Relaxed structures: Sn3PbO4

In Sn3PbO4, a fraction x of the Sn atoms was replaced by Mg. Every composition used one cell of 8 atoms with 3 of these sites, and the atoms and the lattice relaxed.

Sn3PbO4 (I4mm), relaxed in PBE+D3(BJ) (VASP):
{"group": "I4mm", "cell": {"a": 5.49, "c": 9.647}, "sites": [["O", "8c", 0.2453, 0.2453, 0.7463], ["Pb", "2a", 0, 0, 0.3829], ["Sn", "2a", 0, 0, 0.8671], ["Sn", "4b", 0, 0.5, 0.1323]]}

Mg3PbO4 (I4mm), unstable to distortion according to a learned potential, relaxed in PBE+D3(BJ) (VASP):
{"group": "I4mm", "cell": {"a": 5.634, "c": 8.267}, "sites": [["Mg", "2a", 0, 0, 0.7691], ["Mg", "4b", 0, 0.5, 0.203], ["O", "8c", 0.247, 0.247, 0.7368], ["Pb", "2a", 0, 0, 0.3776]]}
